Relaxed structures: Ga3NP2

Biaxial strain was applied to Ga3NP2 in the (001) plane. Positive strain is tensile. The atoms and the rest of the lattice relaxed, so that the only stress is the imposed one.

Ga3NP2 (I-4m2), -0.75% biaxial strain in the (001) plane, relaxed in PBEsol (Quantum ESPRESSO) (doubtful):
{"group": "I-4m2", "cell": {"a": 3.613, "c": 15.327}, "sites": [["Ga", "2a", 0, 0, 0], ["Ga", "4e", 0, 0, 0.3145], ["N", "2c", 0, 0.5, 0.25], ["P", "4f", 0, 0.5, 0.5925]]}

Ga3NP2 (I-4m2), +0.75% biaxial strain in the (001) plane, relaxed in PBEsol (Quantum ESPRESSO) (doubtful):
{"group": "I-4m2", "cell": {"a": 3.668, "c": 15.103}, "sites": [["Ga", "2a", 0, 0, 0], ["Ga", "4e", 0, 0, 0.3141], ["N", "2c", 0, 0.5, 0.25], ["P", "4f", 0, 0.5, 0.5928]]}

Ga3NP2 (I-4m2), +1.5% biaxial strain in the (001) plane, relaxed in PBEsol (Quantum ESPRESSO) (doubtful):
{"group": "I-4m2", "cell": {"a": 3.695, "c": 14.983}, "sites": [["Ga", "2a", 0, 0, 0], ["Ga", "4e", 0, 0, 0.3139], ["N", "2c", 0, 0.5, 0.25], ["P", "4f", 0, 0.5, 0.5929]]}

Ga3NP2 (I-4m2), +1.5% biaxial strain in the (001) plane, other dimensions held, relaxed in PBEsol (Quantum ESPRESSO) (doubtful):
{"group": "I-4m2", "cell": {"a": 3.695, "c": 15.207}, "sites": [["Ga", "2a", 0, 0, 0], ["Ga", "4e", 0, 0, 0.3143], ["N", "2c", 0, 0.5, 0.25], ["P", "4f", 0, 0.5, 0.5927]]}
